Relaxed structures: Nb5Sn

In Nb5Sn, every Sn atom was replaced by Cd, Sb or Pb. Each began in the structure of Nb5Sn, and the atoms and the lattice relaxed within its symmetry.

Nb5Sn (Cmmm), relaxed in PBEsol (our DFT code):
{"group": "Cmmm", "cell": {"a": 4.585, "b": 13.706, "c": 3.441}, "sites": [["Nb", "2a", 0, 0, 0], ["Nb", "4i", 0, 0.3245, 0], ["Nb", "4j", 0, 0.1617, 0.5], ["Sn", "2c", 0, 0.5, 0.5]]}

Nb5Sn (Cmmm), relaxed in BEEF-vdW (VASP):
{"group": "Cmmm", "cell": {"a": 4.641, "b": 13.873, "c": 3.486}, "sites": [["Nb", "2a", 0, 0, 0], ["Nb", "4i", 0, 0.3246, 0], ["Nb", "4j", 0, 0.1618, 0.5], ["Sn", "2c", 0, 0.5, 0.5]]}

Nb5Sn (Cmmm), relaxed in LDA (VASP):
{"group": "Cmmm", "cell": {"a": 4.57, "b": 13.694, "c": 3.43}, "sites": [["Nb", "2a", 0, 0, 0], ["Nb", "4i", 0, 0.3246, 0], ["Nb", "4j", 0, 0.1618, 0.5], ["Sn", "2c", 0, 0.5, 0.5]]}

Nb5Sn (Cmmm), relaxed in r2SCAN+SOC (our DFT code):
{"group": "Cmmm", "cell": {"a": 4.624, "b": 13.789, "c": 3.483}, "sites": [["Nb", "2a", 0, 0, 0], ["Nb", "4i", 0, 0.3246, 0], ["Nb", "4j", 0, 0.1613, 0.5], ["Sn", "2c", 0, 0.5, 0.5]]}

Nb5Sn (Cmmm), relaxed in HSE06 (our DFT code):
{"group": "Cmmm", "cell": {"a": 4.618, "b": 13.709, "c": 3.474}, "sites": [["Nb", "2a", 0, 0, 0], ["Nb", "4i", 0, 0.3243, 0], ["Nb", "4j", 0, 0.1614, 0.5], ["Sn", "2c", 0, 0.5, 0.5]]}

Nb5Sn (Cmmm), relaxed in optB88-vdW (CP2K):
{"group": "Cmmm", "cell": {"a": 4.678, "b": 13.926, "c": 3.486}, "sites": [["Nb", "2a", 0, 0, 0], ["Nb", "4i", 0, 0.323, 0], ["Nb", "4j", 0, 0.1621, 0.5], ["Sn", "2c", 0, 0.5, 0.5]]}

Nb5Cd (Cmmm), relaxed in PBEsol (our DFT code):
{"group": "Cmmm", "cell": {"a": 4.637, "b": 13.513, "c": 3.403}, "sites": [["Cd", "2c", 0, 0.5, 0.5], ["Nb", "2a", 0, 0, 0], ["Nb", "4i", 0, 0.324, 0], ["Nb", "4j", 0, 0.1622, 0.5]]}

Nb5Cd (Cmmm), relaxed in BEEF-vdW (VASP):
{"group": "Cmmm", "cell": {"a": 4.724, "b": 13.733, "c": 3.435}, "sites": [["Cd", "2c", 0, 0.5, 0.5], ["Nb", "2a", 0, 0, 0], ["Nb", "4i", 0, 0.3232, 0], ["Nb", "4j", 0, 0.1628, 0.5]]}

Nb5Cd (Cmmm), relaxed in LDA (VASP):
{"group": "Cmmm", "cell": {"a": 4.614, "b": 13.48, "c": 3.398}, "sites": [["Cd", "2c", 0, 0.5, 0.5], ["Nb", "2a", 0, 0, 0], ["Nb", "4i", 0, 0.3246, 0], ["Nb", "4j", 0, 0.1621, 0.5]]}

Nb5Cd (Cmmm), relaxed in r2SCAN+SOC (our DFT code):
{"group": "Cmmm", "cell": {"a": 4.699, "b": 13.617, "c": 3.426}, "sites": [["Cd", "2c", 0, 0.5, 0.5], ["Nb", "2a", 0, 0, 0], ["Nb", "4i", 0, 0.3236, 0], ["Nb", "4j", 0, 0.1622, 0.5]]}

Nb5Cd (Cmmm), relaxed in HSE06 (our DFT code):
{"group": "Cmmm", "cell": {"a": 4.807, "b": 13.54, "c": 3.363}, "sites": [["Cd", "2c", 0, 0.5, 0.5], ["Nb", "2a", 0, 0, 0], ["Nb", "4i", 0, 0.32, 0], ["Nb", "4j", 0, 0.1633, 0.5]]}

Nb5Cd (Cmmm), relaxed in optB88-vdW (CP2K):
{"group": "Cmmm", "cell": {"a": 4.726, "b": 13.743, "c": 3.44}, "sites": [["Cd", "2c", 0, 0.5, 0.5], ["Nb", "2a", 0, 0, 0], ["Nb", "4i", 0, 0.323, 0], ["Nb", "4j", 0, 0.1624, 0.5]]}

Nb5Sb (Cmmm), relaxed in PBEsol (our DFT code):
{"group": "Cmmm", "cell": {"a": 4.55, "b": 13.671, "c": 3.47}, "sites": [["Nb", "2a", 0, 0, 0], ["Nb", "4i", 0, 0.3273, 0], ["Nb", "4j", 0, 0.1625, 0.5], ["Sb", "2c", 0, 0.5, 0.5]]}

Nb5Sb (Cmmm), relaxed in BEEF-vdW (VASP):
{"group": "Cmmm", "cell": {"a": 4.602, "b": 13.813, "c": 3.518}, "sites": [["Nb", "2a", 0, 0, 0], ["Nb", "4i", 0, 0.3276, 0], ["Nb", "4j", 0, 0.1625, 0.5], ["Sb", "2c", 0, 0.5, 0.5]]}

Nb5Sb (Cmmm), relaxed in LDA (VASP):
{"group": "Cmmm", "cell": {"a": 4.541, "b": 13.659, "c": 3.456}, "sites": [["Nb", "2a", 0, 0, 0], ["Nb", "4i", 0, 0.3272, 0], ["Nb", "4j", 0, 0.1627, 0.5], ["Sb", "2c", 0, 0.5, 0.5]]}

Nb5Sb (Cmmm), relaxed in r2SCAN+SOC (our DFT code):
{"group": "Cmmm", "cell": {"a": 4.577, "b": 13.763, "c": 3.522}, "sites": [["Nb", "2a", 0, 0, 0], ["Nb", "4i", 0, 0.3278, 0], ["Nb", "4j", 0, 0.1619, 0.5], ["Sb", "2c", 0, 0.5, 0.5]]}

Nb5Sb (Cmmm), relaxed in HSE06 (our DFT code):
{"group": "Cmmm", "cell": {"a": 4.556, "b": 13.665, "c": 3.519}, "sites": [["Nb", "2a", 0, 0, 0], ["Nb", "4i", 0, 0.3279, 0], ["Nb", "4j", 0, 0.1617, 0.5], ["Sb", "2c", 0, 0.5, 0.5]]}

Nb5Sb (Cmmm), relaxed in optB88-vdW (CP2K):
{"group": "Cmmm", "cell": {"a": 4.638, "b": 13.893, "c": 3.52}, "sites": [["Nb", "2a", 0, 0, 0], ["Nb", "4i", 0, 0.3257, 0], ["Nb", "4j", 0, 0.1632, 0.5], ["Sb", "2c", 0, 0.5, 0.5]]}

Nb5Pb (Cmmm), relaxed in r2SCAN (our DFT code):
{"group": "Cmmm", "cell": {"a": 4.676, "b": 13.847, "c": 3.497}, "sites": [["Nb", "2a", 0, 0, 0], ["Nb", "4i", 0, 0.3227, 0], ["Nb", "4j", 0, 0.1622, 0.5], ["Pb", "2c", 0, 0.5, 0.5]]}

Nb5Pb (Cmmm), relaxed in BEEF-vdW (VASP):
{"group": "Cmmm", "cell": {"a": 4.704, "b": 13.945, "c": 3.5}, "sites": [["Nb", "2a", 0, 0, 0], ["Nb", "4i", 0, 0.322, 0], ["Nb", "4j", 0, 0.1627, 0.5], ["Pb", "2c", 0, 0.5, 0.5]]}

Nb5Pb (Cmmm), relaxed in LDA (VASP):
{"group": "Cmmm", "cell": {"a": 4.622, "b": 13.748, "c": 3.442}, "sites": [["Nb", "2a", 0, 0, 0], ["Nb", "4i", 0, 0.3224, 0], ["Nb", "4j", 0, 0.1625, 0.5], ["Pb", "2c", 0, 0.5, 0.5]]}

Nb5Pb (Cmmm), relaxed in r2SCAN+SOC (our DFT code):
{"group": "Cmmm", "cell": {"a": 4.67, "b": 13.826, "c": 3.499}, "sites": [["Nb", "2a", 0, 0, 0], ["Nb", "4i", 0, 0.3229, 0], ["Nb", "4j", 0, 0.1622, 0.5], ["Pb", "2c", 0, 0.5, 0.5]]}

Nb5Pb (Cmmm), relaxed in HSE06 (our DFT code):
{"group": "Cmmm", "cell": {"a": 4.67, "b": 13.739, "c": 3.488}, "sites": [["Nb", "2a", 0, 0, 0], ["Nb", "4i", 0, 0.322, 0], ["Nb", "4j", 0, 0.1622, 0.5], ["Pb", "2c", 0, 0.5, 0.5]]}

Nb5Pb (Cmmm), relaxed in optB88-vdW (CP2K):
{"group": "Cmmm", "cell": {"a": 4.752, "b": 13.994, "c": 3.501}, "sites": [["Nb", "2a", 0, 0, 0], ["Nb", "4i", 0, 0.32, 0], ["Nb", "4j", 0, 0.1629, 0.5], ["Pb", "2c", 0, 0.5, 0.5]]}
